Relaxed structures: Mg2SnO4

Films of Mg2SnO4 with (010) faces were cut to different thicknesses. Each has the bulk's composition, and bare surfaces. The in-plane lattice was held at the bulk's, and all atoms relaxed.

The (010) surface of Mg2SnO4 (Pbam), 4.9 Å film, relaxed in PBEsol (VASP):
7
Lattice="3.0756 0 0 0 5.1675 0 0 0 17.1635" pbc="T T F"
O 0 3.698 6.865
Mg 1.538 4.735 7.149
O 1.538 1.316 7.96
Sn 0 2.584 8.582
O 1.538 3.852 9.204
Mg 1.538 0.432 10.015
O 0 1.47 10.299

The (010) surface of Mg2SnO4 (Pbam), 9.8 Å film, relaxed in PBEsol (VASP):
14
Lattice="3.0756 0 0 0 5.1675 0 0 0 22.0765" pbc="T T F"
O 0 3.775 6.941
Mg 1.538 4.779 7.287
O 1.538 1.39 7.916
Sn 0 2.562 8.554
O 1.538 3.798 9.347
O 0 1.588 10.393
Mg 1.538 0.195 10.666
Mg 1.538 2.778 11.41
O 0 4.172 11.684
O 1.538 1.214 12.73
Sn 0 5.145 13.522
O 1.538 3.973 14.16
Mg 1.538 2.196 14.789
O 0 1.192 15.135

The (010) surface of Mg2SnO4 (Pbam), 14.7 Å film, relaxed in PBEsol (VASP):
21
Lattice="3.0756 0 0 0 5.1675 0 0 0 26.9894" pbc="T T F"
O 0 3.711 6.948
Mg 1.538 4.714 7.286
O 1.538 1.327 7.898
Sn 0 2.488 8.552
O 1.538 3.721 9.36
O 0 1.501 10.376
Mg 1.538 0.116 10.668
Mg 1.538 2.699 11.411
O 0 4.066 11.73
O 1.538 1.107 12.649
Sn 0 0 13.495
O 1.538 4.061 14.34
O 0 1.101 15.26
Mg 1.538 2.469 15.578
Mg 1.538 5.051 16.321
O 0 3.667 16.613
O 1.538 1.446 17.63
Sn 0 2.679 18.437
O 1.538 3.84 19.092
Mg 1.538 0.454 19.704
O 0 1.457 20.042
